Relaxed structures: Sr2Pd3InSn4

One point defect at a time was put into Sr2Pd3InSn4: Pd vacancy (8-fold site); Pd-on-Sn antisite (site 3 of 3); Sn interstitial. The perfect cell has 30 atoms. Its lattice was held, and the atoms relaxed.

Sr2Pd3InSn4 (P-4m2), relaxed in r2SCAN:
{"group": "P-4m2", "cell": {"a": 4.549, "c": 11.694}, "sites": [["In", "1b", 0.5, 0.5, 0], ["Pd", "1a", 0, 0, 0], ["Pd", "2g", 0, 0.5, 0.3734], ["Sn", "1c", 0.5, 0.5, 0.5], ["Sn", "1d", 0, 0, 0.5], ["Sn", "2g", 0, 0.5, 0.1463], ["Sr", "2g", 0, 0.5, 0.7437]]}

Sr2Pd3InSn4 (P-4m2), relaxed in PBEsol:
{"group": "P-4m2", "cell": {"a": 4.501, "c": 11.639}, "sites": [["In", "1b", 0.5, 0.5, 0], ["Pd", "1a", 0, 0, 0], ["Pd", "2g", 0, 0.5, 0.3723], ["Sn", "1c", 0.5, 0.5, 0.5], ["Sn", "1d", 0, 0, 0.5], ["Sn", "2g", 0, 0.5, 0.1466], ["Sr", "2g", 0, 0.5, 0.7439]]}

A neutral Pd vacancy (8-fold site) in Sr2Pd3InSn4 (P-4m2), 30-atom cell, relaxed in r2SCAN:
{"group": "C222", "cell": {"a": 6.434, "b": 19.301, "c": 11.694}, "sites": [["In", "2b", 0, 0.5, 0], ["In", "4g", 0, 0.1668, 0], ["Pd", "4g", 0, 0.325, 0], ["Pd", "4k", 0.25, 0.25, 0.3766], ["Pd", "8l", 0.2492, 0.4174, 0.6286], ["Sn", "2c", 0, 0.5, 0.5], ["Sn", "2d", 0, 0, 0.5], ["Sn", "4h", 0, 0.1654, 0.5], ["Sn", "4h", 0, 0.3347, 0.5], ["Sn", "4k", 0.25, 0.25, 0.1497], ["Sn", "8l", 0.23, 0.41, 0.8547], ["Sr", "4k", 0.25, 0.25, 0.7391], ["Sr", "8l", 0.2419, 0.0818, 0.2556]]}

A neutral Pd vacancy (8-fold site) in Sr2Pd3InSn4 (P-4m2), 30-atom cell, relaxed in PBEsol:
{"group": "C222", "cell": {"a": 6.366, "b": 19.097, "c": 11.639}, "sites": [["In", "2b", 0, 0.5, 0], ["In", "4g", 0, 0.1674, 0], ["Pd", "4g", 0, 0.3252, 0], ["Pd", "4k", 0.25, 0.25, 0.3758], ["Pd", "8l", 0.2494, 0.4174, 0.6297], ["Sn", "2c", 0, 0.5, 0.5], ["Sn", "2d", 0, 0, 0.5], ["Sn", "4h", 0, 0.1654, 0.5], ["Sn", "4h", 0, 0.3347, 0.5], ["Sn", "4k", 0.25, 0.25, 0.1507], ["Sn", "8l", 0.2309, 0.4101, 0.8546], ["Sr", "4k", 0.25, 0.25, 0.7391], ["Sr", "8l", 0.2426, 0.0819, 0.2562]]}

A neutral Pd-on-Sn antisite (site 3 of 3) in Sr2Pd3InSn4 (P-4m2), 30-atom cell, relaxed in r2SCAN:
30
Lattice="4.5493 4.5493 0 -9.0986 4.5493 0 0 0 11.6938" pbc="T T T"
Pd -4.549 4.549 0.034
In -2.275 6.824 0.032
Pd -9.025 4.538 0.093
Pd -0.074 4.561 0.093
Sn 2.275 4.549 1.632
Sn -2.346 4.487 1.707
Sn -6.752 4.611 1.707
Sr -4.517 6.845 2.945
Sr -0.032 6.803 2.945
Sr 0 2.275 3.071
Pd 2.275 4.549 4.31
Pd -6.79 4.536 4.378
Pd -2.308 4.562 4.378
Sn -2.351 2.269 5.826
Sn -0.001 4.621 5.803
Sn -6.748 6.83 5.826
Sn -4.548 9.027 5.803
Sn -4.549 4.549 5.934
Sn -2.275 6.824 5.904
Pd 0 2.275 7.053
Pd -4.541 6.836 7.431
Pd -0.008 6.812 7.431
Sr 2.275 4.549 8.731
Sr -2.188 4.543 8.755
Sr -6.911 4.556 8.755
Pd 0 2.275 9.681
Sn -4.425 2.319 10.135
Sn -4.673 6.78 10.135
In -1.809 2.264 11.591
In 1.809 2.285 11.591

A neutral Pd-on-Sn antisite (site 3 of 3) in Sr2Pd3InSn4 (P-4m2), 30-atom cell, relaxed in PBEsol:
30
Lattice="4.5013 4.5013 0 -9.0025 4.5013 0 0 0 11.6395" pbc="T T T"
Pd -4.501 4.501 0.038
In -2.251 6.752 0.029
Pd -8.94 4.487 0.076
Pd -0.063 4.515 0.076
Sn 2.251 4.501 1.637
Sn -2.317 4.437 1.702
Sn -6.685 4.565 1.702
Sr -0.035 6.732 2.931
Sr -4.466 6.771 2.931
Sr 0 2.251 3.053
Pd -6.713 4.484 4.343
Pd -2.29 4.518 4.343
Pd 2.251 4.501 4.283
Sn -2.319 2.248 5.794
Sn -0.005 4.565 5.772
Sn -6.683 6.755 5.794
Sn -4.496 8.938 5.772
Sn -4.501 4.501 5.911
Sn -2.251 6.752 5.88
Pd 0 2.251 7.052
Pd -0.003 6.737 7.406
Pd -4.498 6.767 7.406
Sr -6.849 4.512 8.72
Sr -2.154 4.49 8.72
Sr 2.251 4.501 8.694
Pd 0 2.251 9.648
Sn -4.376 2.294 10.081
Sn -4.627 6.708 10.081
In -1.801 2.237 11.541
In 1.801 2.264 11.541

A neutral Sn interstitial in Sr2Pd3InSn4 (P-4m2), 30-atom cell, relaxed in r2SCAN:
31
Lattice="4.5493 4.5493 0 -9.0986 4.5493 0 0 0 11.6938" pbc="T T T"
Sn 2.502 4.429 1.577
Sn -2.502 4.67 1.577
Sn -6.824 4.549 1.777
Pd 0 4.549 2.461
Sr -4.549 6.824 3.036
Sr -0.001 1.918 3.109
Sr -4.548 2.631 3.109
Pd 2.266 4.507 4.237
Pd -2.266 4.592 4.237
Pd -6.824 4.549 4.425
Sn -2.275 2.275 5.726
Sn 0 4.549 5.652
Sn 2.285 2.292 5.807
Sn 4.49 4.514 5.842
Sn -4.49 4.584 5.842
Sn -2.285 6.807 5.807
Pd -0.024 2.325 7.193
Pd 0.024 6.774 7.193
Pd -4.549 6.824 7.293
Sr -6.824 4.549 8.522
Sr 2.223 4.515 8.566
Sr -2.223 4.583 8.566
Sn -0.023 2.087 9.793
Sn -4.526 2.463 9.793
Sn -4.549 6.824 9.89
Sn 0 4.549 11.464
In -2.275 2.275 11.632
Pd -4.715 4.512 11.604
Pd -8.933 4.586 11.604
In -6.798 6.626 11.576
In -2.301 7.022 11.576

A neutral Sn interstitial in Sr2Pd3InSn4 (P-4m2), 30-atom cell, relaxed in PBEsol:
31
Lattice="4.5013 4.5013 0 -9.0025 4.5013 0 0 0 11.6395" pbc="T T T"
Sn 2.494 4.364 1.577
Sn -2.494 4.639 1.577
Sn -6.752 4.501 1.772
Pd 0 4.501 2.427
Sr -4.501 6.752 3.041
Sr -0.002 1.897 3.103
Sr -4.5 2.604 3.103
Pd -2.234 4.549 4.205
Pd 2.234 4.453 4.205
Pd -6.752 4.501 4.393
Sn 0 4.501 5.635
Sn -2.251 2.251 5.689
Sn 2.257 2.264 5.785
Sn -4.441 4.534 5.814
Sn 4.441 4.469 5.814
Sn -2.257 6.738 5.785
Pd -0.031 2.298 7.171
Pd 0.031 6.705 7.171
Pd -4.501 6.752 7.267
Sr -6.752 4.501 8.482
Sr -2.185 4.548 8.527
Sr 2.185 4.455 8.527
Sn -0.045 2.037 9.739
Sn -4.456 2.464 9.739
Sn -4.501 6.752 9.842
Sn 0 4.501 11.393
In -6.743 6.554 11.509
In -2.26 6.95 11.509
In -2.251 2.251 11.606
Pd -8.848 4.522 11.552
Pd -4.656 4.481 11.552
